Relaxed structures: YPt2Ge2

In YPt2Ge2, every Pt atom was replaced by Ni, Pd or Ir. Each began in the structure of YPt2Ge2, and the atoms and the lattice relaxed within its symmetry.

YPt2Ge2 (P4/nmm), relaxed in r2SCAN (our DFT code):
{"group": "P4/nmm", "origin": 2, "cell": {"a": 4.279, "c": 10.065}, "sites": [["Ge", "2b", 0.25, 0.75, 0.5], ["Ge", "2c", 0.25, 0.25, 0.1324], ["Pt", "2a", 0.25, 0.75, 0], ["Pt", "2c", 0.25, 0.25, 0.373], ["Y", "2c", 0.25, 0.25, 0.7497]]}

YPt2Ge2 (P4/nmm), relaxed in SOGGA11 (VASP):
{"group": "P4/nmm", "origin": 2, "cell": {"a": 4.302, "c": 10.171}, "sites": [["Ge", "2b", 0.25, 0.75, 0.5], ["Ge", "2c", 0.25, 0.25, 0.1322], ["Pt", "2a", 0.25, 0.75, 0], ["Pt", "2c", 0.25, 0.25, 0.3724], ["Y", "2c", 0.25, 0.25, 0.7518]]}

YPt2Ge2 (P4/nmm), relaxed in r2SCAN+rVV10 (our DFT code):
{"group": "P4/nmm", "origin": 2, "cell": {"a": 4.251, "c": 10.086}, "sites": [["Ge", "2b", 0.25, 0.75, 0.5], ["Ge", "2c", 0.25, 0.25, 0.1335], ["Pt", "2a", 0.25, 0.75, 0], ["Pt", "2c", 0.25, 0.25, 0.3725], ["Y", "2c", 0.25, 0.25, 0.7501]]}

YPt2Ge2 (P4/nmm), relaxed in HSE06 (our DFT code):
{"group": "P4/nmm", "origin": 2, "cell": {"a": 4.289, "c": 9.98}, "sites": [["Ge", "2b", 0.25, 0.75, 0.5], ["Ge", "2c", 0.25, 0.25, 0.1311], ["Pt", "2a", 0.25, 0.75, 0], ["Pt", "2c", 0.25, 0.25, 0.3743], ["Y", "2c", 0.25, 0.25, 0.7481]]}

YNi2Ge2 (P4/nmm), relaxed in r2SCAN (our DFT code):
{"group": "P4/nmm", "origin": 2, "cell": {"a": 4.047, "c": 9.616}, "sites": [["Ge", "2b", 0.25, 0.75, 0.5], ["Ge", "2c", 0.25, 0.25, 0.1292], ["Ni", "2a", 0.25, 0.75, 0], ["Ni", "2c", 0.25, 0.25, 0.3731], ["Y", "2c", 0.25, 0.25, 0.7512]]}

YNi2Ge2 (P4/nmm), relaxed in PBEsol (our DFT code):
{"group": "P4/nmm", "origin": 2, "cell": {"a": 4.021, "c": 9.569}, "sites": [["Ge", "2b", 0.25, 0.75, 0.5], ["Ge", "2c", 0.25, 0.25, 0.1295], ["Ni", "2a", 0.25, 0.75, 0], ["Ni", "2c", 0.25, 0.25, 0.3723], ["Y", "2c", 0.25, 0.25, 0.7513]]}

YNi2Ge2 (P4/nmm), relaxed in SOGGA11 (VASP):
{"group": "P4/nmm", "origin": 2, "cell": {"a": 4.14, "c": 9.913}, "sites": [["Ge", "2b", 0.25, 0.75, 0.5], ["Ge", "2c", 0.25, 0.25, 0.131], ["Ni", "2a", 0.25, 0.75, 0], ["Ni", "2c", 0.25, 0.25, 0.3726], ["Y", "2c", 0.25, 0.25, 0.7504]]}

YNi2Ge2 (P4/nmm), relaxed in r2SCAN+rVV10 (our DFT code):
{"group": "P4/nmm", "origin": 2, "cell": {"a": 4.032, "c": 9.591}, "sites": [["Ge", "2b", 0.25, 0.75, 0.5], ["Ge", "2c", 0.25, 0.25, 0.1295], ["Ni", "2a", 0.25, 0.75, 0], ["Ni", "2c", 0.25, 0.25, 0.373], ["Y", "2c", 0.25, 0.25, 0.7511]]}

YNi2Ge2 (P4/nmm), relaxed in HSE06 (our DFT code):
{"group": "P4/nmm", "origin": 2, "cell": {"a": 4.053, "c": 9.557}, "sites": [["Ge", "2b", 0.25, 0.75, 0.5], ["Ge", "2c", 0.25, 0.25, 0.1274], ["Ni", "2a", 0.25, 0.75, 0], ["Ni", "2c", 0.25, 0.25, 0.374], ["Y", "2c", 0.25, 0.25, 0.7519]]}

YPd2Ge2 (P4/nmm), relaxed in PBEsol (our DFT code):
{"group": "P4/nmm", "origin": 2, "cell": {"a": 4.18, "c": 10.27}, "sites": [["Ge", "2b", 0.25, 0.75, 0.5], ["Ge", "2c", 0.25, 0.25, 0.1328], ["Pd", "2a", 0.25, 0.75, 0], ["Pd", "2c", 0.25, 0.25, 0.367], ["Y", "2c", 0.25, 0.25, 0.7508]]}

YPd2Ge2 (P4/nmm), relaxed in SOGGA11 (VASP):
{"group": "P4/nmm", "origin": 2, "cell": {"a": 4.294, "c": 10.293}, "sites": [["Ge", "2b", 0.25, 0.75, 0.5], ["Ge", "2c", 0.25, 0.25, 0.1308], ["Pd", "2a", 0.25, 0.75, 0], ["Pd", "2c", 0.25, 0.25, 0.3699], ["Y", "2c", 0.25, 0.25, 0.7484]]}

YPd2Ge2 (P4/nmm), relaxed in r2SCAN+rVV10 (our DFT code):
{"group": "P4/nmm", "origin": 2, "cell": {"a": 4.209, "c": 10.23}, "sites": [["Ge", "2b", 0.25, 0.75, 0.5], ["Ge", "2c", 0.25, 0.25, 0.132], ["Pd", "2a", 0.25, 0.75, 0], ["Pd", "2c", 0.25, 0.25, 0.3679], ["Y", "2c", 0.25, 0.25, 0.7496]]}

YPd2Ge2 (P4/nmm), relaxed in HSE06 (our DFT code):
{"group": "P4/nmm", "origin": 2, "cell": {"a": 4.236, "c": 10.195}, "sites": [["Ge", "2b", 0.25, 0.75, 0.5], ["Ge", "2c", 0.25, 0.25, 0.1295], ["Pd", "2a", 0.25, 0.75, 0], ["Pd", "2c", 0.25, 0.25, 0.3676], ["Y", "2c", 0.25, 0.25, 0.7487]]}

YIr2Ge2 (P4/nmm), relaxed in PBEsol (our DFT code):
{"group": "P4/nmm", "origin": 2, "cell": {"a": 4.178, "c": 10.017}, "sites": [["Ge", "2b", 0.25, 0.75, 0.5], ["Ge", "2c", 0.25, 0.25, 0.1327], ["Ir", "2a", 0.25, 0.75, 0], ["Ir", "2c", 0.25, 0.25, 0.371], ["Y", "2c", 0.25, 0.25, 0.7468]]}

YIr2Ge2 (P4/nmm), relaxed in SOGGA11 (VASP):
{"group": "P4/nmm", "origin": 2, "cell": {"a": 4.229, "c": 10.172}, "sites": [["Ge", "2b", 0.25, 0.75, 0.5], ["Ge", "2c", 0.25, 0.25, 0.1323], ["Ir", "2a", 0.25, 0.75, 0], ["Ir", "2c", 0.25, 0.25, 0.3709], ["Y", "2c", 0.25, 0.25, 0.7479]]}

YIr2Ge2 (P4/nmm), relaxed in r2SCAN+rVV10 (our DFT code):
{"group": "P4/nmm", "origin": 2, "cell": {"a": 4.188, "c": 10.016}, "sites": [["Ge", "2b", 0.25, 0.75, 0.5], ["Ge", "2c", 0.25, 0.25, 0.1323], ["Ir", "2a", 0.25, 0.75, 0], ["Ir", "2c", 0.25, 0.25, 0.371], ["Y", "2c", 0.25, 0.25, 0.7463]]}

YIr2Ge2 (P4/nmm), relaxed in HSE06 (our DFT code):
{"group": "P4/nmm", "origin": 2, "cell": {"a": 4.194, "c": 10.01}, "sites": [["Ge", "2b", 0.25, 0.75, 0.5], ["Ge", "2c", 0.25, 0.25, 0.1317], ["Ir", "2a", 0.25, 0.75, 0], ["Ir", "2c", 0.25, 0.25, 0.3711], ["Y", "2c", 0.25, 0.25, 0.7442]]}

YNi2Ge2 (P4/nmm), held on the lattice of YPt2Ge2, relaxed in r2SCAN (our DFT code):
{"group": "P4/nmm", "origin": 2, "cell": {"a": 4.279, "c": 10.068}, "sites": [["Ge", "2b", 0.25, 0.75, 0.5], ["Ge", "2c", 0.25, 0.25, 0.1263], ["Ni", "2a", 0.25, 0.75, 0], ["Ni", "2c", 0.25, 0.25, 0.3773], ["Y", "2c", 0.25, 0.25, 0.7528]]}

YNi2Ge2 (P4/nmm), held on the lattice of YPt2Ge2, relaxed in PBEsol (our DFT code):
{"group": "P4/nmm", "origin": 2, "cell": {"a": 4.215, "c": 10.197}, "sites": [["Ge", "2b", 0.25, 0.75, 0.5], ["Ge", "2c", 0.25, 0.25, 0.1265], ["Ni", "2a", 0.25, 0.75, 0], ["Ni", "2c", 0.25, 0.25, 0.3733], ["Y", "2c", 0.25, 0.25, 0.7536]]}

YNi2Ge2 (P4/nmm), held on the lattice of YPt2Ge2, relaxed in SOGGA11 (VASP):
{"group": "P4/nmm", "origin": 2, "cell": {"a": 4.303, "c": 10.17}, "sites": [["Ge", "2b", 0.25, 0.75, 0.5], ["Ge", "2c", 0.25, 0.25, 0.1288], ["Ni", "2a", 0.25, 0.75, 0], ["Ni", "2c", 0.25, 0.25, 0.3743], ["Y", "2c", 0.25, 0.25, 0.7503]]}

YNi2Ge2 (P4/nmm), held on the lattice of YPt2Ge2, relaxed in r2SCAN+rVV10 (our DFT code):
{"group": "P4/nmm", "origin": 2, "cell": {"a": 4.251, "c": 10.086}, "sites": [["Ge", "2b", 0.25, 0.75, 0.5], ["Ge", "2c", 0.25, 0.25, 0.1267], ["Ni", "2a", 0.25, 0.75, 0], ["Ni", "2c", 0.25, 0.25, 0.3765], ["Y", "2c", 0.25, 0.25, 0.7527]]}

YNi2Ge2 (P4/nmm), held on the lattice of YPt2Ge2, relaxed in HSE06 (our DFT code):
{"group": "P4/nmm", "origin": 2, "cell": {"a": 4.288, "c": 9.982}, "sites": [["Ge", "2b", 0.25, 0.75, 0.5], ["Ge", "2c", 0.25, 0.25, 0.1223], ["Ni", "2a", 0.25, 0.75, 0], ["Ni", "2c", 0.25, 0.25, 0.3796], ["Y", "2c", 0.25, 0.25, 0.7545]]}
